B5N2As3 (Imm2)

B5N2As3 was derived from B5N2P3 (Imm2; itself made from BP by substitution) by replacing P by As.

VASP relaxed the cell in PBE, with PBE PAW potentials (B, N, As), a 520 eV cutoff, Gaussian smearing of 0.1 eV. A copy was also relaxed with the machine-learned potential PET-MAD-S 1.6.

Computing times, on virtual CPUs of a shared server
Method | k-points | One run
PBE (VASP) | 11×11×11 | 6.8 min on 1 CPU
PET-MAD-S 1.6 | n/a | under 1 s on 1 CPU
One run is the wall time to compute the 10-atom cell from scratch, at fixed geometry with those k-points, plus any analysis of its bands, orbitals and charges, which differs between methods.

A machine-learned potential finds that this structure, once disturbed, distorts and gains at least 133 meV per atom.

data_B5N2As3
_symmetry_space_group_name_H-M 'Imm2'
_symmetry_Int_Tables_number 44
_cell_length_a 3.095
_cell_length_b 15.293
_cell_length_c 4.387
_cell_angle_alpha 90
_cell_angle_beta 90
_cell_angle_gamma 90
loop_
_atom_site_label
_atom_site_fract_x
_atom_site_fract_y
_atom_site_fract_z
B1 0 0.0989 0.9395
B2 0 0.3228 0.0418
B3 0 0.5 0.0512
N1 0 0.4087 0.2414
As1 0 0.1989 0.2515
As2 0 0 0.2504

Method | Band gap (eV) | Formation energy (eV/atom) | Volume per atom (Å³) | Bulk modulus (GPa)
PBE | 0.03 | 0.017 | 10.38 | n/a
PET-MAD-S 1.6 | n/a | −0.036 | 10.22 | 194

The tight-binding model GFN1-xTB disagrees on the band gap, giving 1.35 eV.

At 0 K, PET-MAD-S 1.6 finds no imaginary vibration in a supercell of 80 atoms.